Relaxed structures: TaWS4

In TaWS4, one S atom in 16 (site 4 of 4) was replaced by P, As or Bi. All runs used one cell of 24 atoms, in which the atoms and the lattice relaxed.

TaWS4 (R3m), relaxed in r2SCAN+D3(BJ):
{"group": "R3m", "cell": {"a": 3.245, "c": 36.576}, "sites": [["S", "3a", 0, 0, 0.1238], ["S", "3a", 0, 0, 0.21], ["S", "3a", 0, 0, 0.6252], ["S", "3a", 0, 0, 0.709], ["Ta", "3a", 0, 0, 0.5002], ["W", "3a", 0, 0, 0.0004]]}

TaWS4 (R3m), relaxed in rVV10:
{"group": "R3m", "cell": {"a": 3.291, "c": 36.752}, "sites": [["S", "3a", 0, 0, 0.1235], ["S", "3a", 0, 0, 0.2105], ["S", "3a", 0, 0, 0.6248], ["S", "3a", 0, 0, 0.7094], ["Ta", "3a", 0, 0, 0.5003], ["W", "3a", 0, 0, 0.0004]]}

P substituting for S (site 4 of 4) in TaWS4 (R3m), 1 in 16, relaxed in r2SCAN+D3(BJ):
{"group": "R3m", "cell": {"a": 6.501, "c": 36.442}, "sites": [["P", "3a", 0, 0, 0.1221], ["S", "3a", 0, 0, 0.211], ["S", "3a", 0, 0, 0.6255], ["S", "3a", 0, 0, 0.7094], ["S", "9b", 0.0001, 0.5, 0.1238], ["S", "9b", 0.0008, 0.5004, 0.7094], ["S", "9b", 0.1667, 0.3334, 0.9588], ["S", "9b", 0.1668, 0.3337, 0.5431], ["Ta", "3a", 0, 0, 0.5002], ["Ta", "9b", 0.1708, 0.3415, 0.8329], ["W", "3a", 0, 0, 0.0006], ["W", "9b", 0, 0.5, 0.0008]]}

P substituting for S (site 4 of 4) in TaWS4 (R3m), 1 in 16, relaxed in rVV10:
{"group": "R3m", "cell": {"a": 6.591, "c": 36.677}, "sites": [["P", "3a", 0, 0, 0.6221], ["S", "3a", 0, 0, 0.1249], ["S", "3a", 0, 0, 0.2097], ["S", "3a", 0, 0, 0.7113], ["S", "9b", 0.0003, 0.5002, 0.6235], ["S", "9b", 0.0008, 0.5004, 0.2096], ["S", "9b", 0.1667, 0.3334, 0.0437], ["S", "9b", 0.1667, 0.3334, 0.4582], ["Ta", "3a", 0, 0, 0.0004], ["Ta", "9b", 0.1699, 0.3398, 0.3331], ["W", "3a", 0, 0, 0.5005], ["W", "9b", 0, 0.5, 0.5006]]}

As substituting for S (site 4 of 4) in TaWS4 (R3m), 1 in 16, relaxed in r2SCAN+D3(BJ):
{"group": "R3m", "cell": {"a": 6.499, "c": 36.737}, "sites": [["As", "3a", 0, 0, 0.8819], ["S", "3a", 0, 0, 0.2912], ["S", "3a", 0, 0, 0.3746], ["S", "3a", 0, 0, 0.789], ["S", "9b", 0.0002, 0.5001, 0.3747], ["S", "9b", 0.001, 0.5005, 0.875], ["S", "9b", 0.0017, 0.5008, 0.7899], ["S", "9b", 0.1668, 0.3337, 0.6247], ["Ta", "3a", 0, 0, 0.4993], ["Ta", "9b", 0.0079, 0.5039, 0.4993], ["W", "3a", 0, 0, 0.9997], ["W", "9b", 0, 0.5, 0.9996]]}

As substituting for S (site 4 of 4) in TaWS4 (R3m), 1 in 16, relaxed in rVV10:
{"group": "R3m", "cell": {"a": 6.58, "c": 37.076}, "sites": [["As", "3a", 0, 0, 0.3828], ["S", "3a", 0, 0, 0.2883], ["S", "3a", 0, 0, 0.7911], ["S", "3a", 0, 0, 0.8752], ["S", "9b", 0.0001, 0.5001, 0.8752], ["S", "9b", 0.0011, 0.5006, 0.3751], ["S", "9b", 0.0018, 0.5009, 0.2892], ["S", "9b", 0.1667, 0.3334, 0.1246], ["Ta", "3a", 0, 0, 0.9992], ["Ta", "9b", 0.0071, 0.5035, 0.9987], ["W", "3a", 0, 0, 0.5], ["W", "9b", 0.0001, 0.5001, 0.4999]]}

Bi substituting for S (site 4 of 4) in TaWS4 (R3m), 1 in 16, relaxed in r2SCAN+D3(BJ):
{"group": "R3m", "cell": {"a": 6.428, "c": 38.488}, "sites": [["Bi", "3a", 0, 0, 0.1107], ["S", "3a", 0, 0, 0.2145], ["S", "3a", 0, 0, 0.6235], ["S", "3a", 0, 0, 0.7041], ["S", "9b", 0.0003, 0.5001, 0.6236], ["S", "9b", 0.0023, 0.5011, 0.1297], ["S", "9b", 0.1675, 0.3349, 0.0371], ["S", "9b", 0.1684, 0.3368, 0.5462], ["Ta", "3a", 0, 0, 0.5047], ["Ta", "9b", 0.1705, 0.3409, 0.8398], ["W", "3a", 0, 0, 0.9971], ["W", "9b", 0.1671, 0.3341, 0.3303]]}

Bi substituting for S (site 4 of 4) in TaWS4 (R3m), 1 in 16, relaxed in rVV10:
{"group": "R3m", "cell": {"a": 6.52, "c": 38.815}, "sites": [["Bi", "3a", 0, 0, 0.3899], ["S", "3a", 0, 0, 0.2851], ["S", "3a", 0, 0, 0.7956], ["S", "3a", 0, 0, 0.8768], ["S", "9b", 0.0017, 0.5009, 0.796], ["S", "9b", 0.0032, 0.5016, 0.2868], ["S", "9b", 0.1668, 0.3336, 0.2101], ["S", "9b", 0.1678, 0.3357, 0.7038], ["Ta", "3a", 0, 0, 0.9953], ["Ta", "9b", 0.0073, 0.5036, 0.9935], ["W", "3a", 0, 0, 0.5029], ["W", "9b", 0.0009, 0.5005, 0.5031]]}
